Relaxed structures: CdS

The crystal structure of CdS was changed from zinc blende to P3m1 or wurtzite. The composition was held, and the atoms and the lattice relaxed within each structure's symmetry.

CdS (F-43m), relaxed in PBE+D3(BJ) (Quantum ESPRESSO):
{"group": "F-43m", "cell": {"a": 5.864}, "sites": [["Cd", "4a", 0, 0, 0], ["S", "4c", 0.25, 0.25, 0.25]]}

CdS (P-6m2), unstable to distortion according to a learned potential, relaxed in PBE+D3(BJ) (Quantum ESPRESSO):
{"group": "P-6m2", "cell": {"a": 3.733, "c": 3.417}, "sites": [["Cd", "1b", 0, 0, 0.5], ["S", "1e", "2/3", "1/3", 0]]}

CdS (P63mc), relaxed in PBE+D3(BJ) (Quantum ESPRESSO):
{"group": "P6_3mc", "cell": {"a": 4.149, "c": 6.76}, "sites": [["Cd", "2b", "1/3", "2/3", 0.0004], ["S", "2b", "1/3", "2/3", 0.3766]]}
